Computed properties of MgHg3S2Se2 (R3m)

This crystal was derived from MgCd3S2Se2 (R3m; itself made from CdSe by substitution) by replacing Cd by Hg.

How was it computed?
VASP relaxed the cell in PBEsol, with PBE PAW potentials (Mg, S, Se, Hg), a 450 eV cutoff, Gaussian smearing of 0.02 eV. A copy was also relaxed with the hybrid HSE06 (VASP) and the machine-learned potential SevenNet-l3i5.

Computing times, on virtual CPUs of a shared Intel Xeon server
Method | k-points | One run
PBEsol (VASP) | 7×7×7 | 2.8 min on 1 CPU
r2SCAN (VASP) | 7×7×7 | 3.5 min on 4 CPUs
SCAN+rVV10 (VASP) | 7×7×7 | 4.1 min on 12 CPUs
PBE0 (VASP) | 4×4×4 | 6 min on 16 CPUs
HSE06 (VASP) | 4×4×4 | 8.1 min on 16 CPUs
SevenNet-l3i5 | n/a | under 1 s on 1 CPU
One run is the wall time to compute the 8-atom cell from scratch, at fixed geometry with those k-points, plus any analysis of its bands, orbitals and charges, which differs between methods. Semilocal runs correct the energies, forces and stresses of HSE06 (VASP) for a coarse k-mesh, and a single run's time leaves them out.

Spin-orbit coupling is left out of the properties listed below, though the crystal holds Hg. The formation energy's elemental references include the S8 molecule. The HSE06 k-mesh is coarse, which can put its gap about 0.1 eV off.

Where are the atoms?
The crystal is trigonal (R3m). Its primitive cell in POSCAR format:
MgHg3S2Se2
1.0
-2.1096 3.654 0
2.1096 3.654 0
-2.1096 -1.218 -13.7396
Mg S Se Hg
1 2 2 3
Direct
0.7546 0.4909 0.7363
0.4358 0.1284 0.6926
0.1847 0.6305 0.4458
0.6918 0.6164 0.9246
0.9372 0.1256 0.1884
0.0013 0.9975 0.9962
0.4982 0.0037 0.5055
0.2465 0.5071 0.2606

Mg has 3 S at 2.51 and 1 Se at 2.59 Å.

What does the calculation predict?
Property | PBEsol | HSE06 | SevenNet-l3i5
Band gap (eV) | 0.00 | 0.47 | n/a
Formation energy (eV/atom) | −0.462 | −0.560 | −0.450
Volume per atom (Å³) | 26.48 | 26.90 | 27.94
Bulk modulus (GPa) | 54 | n/a | 45
Shear modulus (GPa) | 15 | n/a | 14
Debye temperature from elasticity (K) | 169 | n/a | 166

It has no band gap in PBEsol. PBE0 typically makes a semiconductor's gap 0.5 eV too wide. The hybrid PBE0 in the program VASP disagrees on the band gap, giving 1.10 eV.

What is known of its stability?
At 0 K, PBEsol finds no imaginary vibration at the zone centre.